Relaxed structures: WPCl

In WPCl at 1 GPa, every Cl atom was replaced by F, Br or I. Each began in the structure of WPCl, and the atoms and the lattice relaxed at 1 GPa within its symmetry.

WPBr (P-6m2), at 1 GPa, relaxed in PBE+D3(BJ) (VASP):
{"group": "P-6m2", "cell": {"a": 3.154, "c": 12.217}, "sites": [["Br", "2g", 0, 0, 0.3434], ["P", "2h", "1/3", "2/3", 0.1332], ["W", "1a", 0, 0, 0], ["W", "1d", "1/3", "2/3", 0.5]]}

WPI (P-6m2), at 1 GPa, relaxed in PBE+D3(BJ) (VASP):
{"group": "P-6m2", "cell": {"a": 3.318, "c": 12.146}, "sites": [["I", "2g", 0, 0, 0.333], ["P", "2h", "1/3", "2/3", 0.1236], ["W", "1a", 0, 0, 0], ["W", "1d", "1/3", "2/3", 0.5]]}
